Relaxed structures: GaAlAsSb

One point defect at a time was put into strained GaAlAsSb: Al vacancy; Ga vacancy; As-on-Ga antisite. The perfect cell has 28 atoms. Its lattice was held, and the atoms relaxed.

A neutral Al vacancy in GaAlAsSb (R3m), under +0.8% of biaxial strain in the (0001) plane (on the ordered crystal's own axes), 28-atom cell, spin-polarized, relaxed in PBE (GPAW):
{"group": "R3", "cell": {"a": 11.258, "c": 20.685}, "sites": [["Al", "9b", 0.0506, 0.2392, 0.588], ["Al", "9b", 0.1351, 0.7057, 0.9205], ["As", "3a", 0, 0, 0.5549], ["As", "9b", 0.0405, 0.2344, 0.2201], ["As", "9b", 0.1436, 0.7143, 0.5603], ["Ga", "3a", 0, 0, 0.4355], ["Ga", "9b", 0.0446, 0.2313, 0.0981], ["Ga", "9b", 0.143, 0.7149, 0.4408], ["Sb", "3a", 0, 0, 0.0364], ["Sb", "9b", 0.0468, 0.2353, 0.72], ["Sb", "9b", 0.1422, 0.7138, 0.0522]]}

A neutral Ga vacancy in GaAlAsSb (R3m), under +0.8% of biaxial strain in the (0001) plane (on the ordered crystal's own axes), 28-atom cell, relaxed in PBE (GPAW):
{"group": "R3", "cell": {"a": 11.258, "c": 20.685}, "sites": [["Al", "3a", 0, 0, 0.4936], ["Al", "9b", 0.0462, 0.2306, 0.1607], ["Al", "9b", 0.1454, 0.7141, 0.4953], ["As", "3a", 0, 0, 0.1195], ["As", "9b", 0.0495, 0.2408, 0.7919], ["As", "9b", 0.1413, 0.7145, 0.1269], ["Ga", "9b", 0.0611, 0.2499, 0.6705], ["Ga", "9b", 0.1428, 0.7245, 0.0054], ["Sb", "3a", 0, 0, 0.6248], ["Sb", "9b", 0.0557, 0.2435, 0.2919], ["Sb", "9b", 0.1731, 0.7029, 0.6265]]}

A neutral As-on-Ga antisite in GaAlAsSb (R3m), under +0.8% of biaxial strain in the (0001) plane (on the ordered crystal's own axes), 28-atom cell, spin-polarized, relaxed in PBE (GPAW):
{"group": "R3", "cell": {"a": 11.258, "c": 20.685}, "sites": [["Al", "3a", 0, 0, 0.4941], ["Al", "9b", 0.0487, 0.2402, 0.1622], ["Al", "9b", 0.1436, 0.7146, 0.4921], ["As", "3a", 0, 0, 0.0063], ["As", "3a", 0, 0, 0.1363], ["As", "9b", 0.0484, 0.2389, 0.7929], ["As", "9b", 0.1432, 0.7146, 0.1257], ["Ga", "9b", 0.0471, 0.2378, 0.672], ["Ga", "9b", 0.1469, 0.7185, 0.0048], ["Sb", "3a", 0, 0, 0.6244], ["Sb", "9b", 0.0519, 0.2406, 0.2915], ["Sb", "9b", 0.1387, 0.715, 0.6217]]}
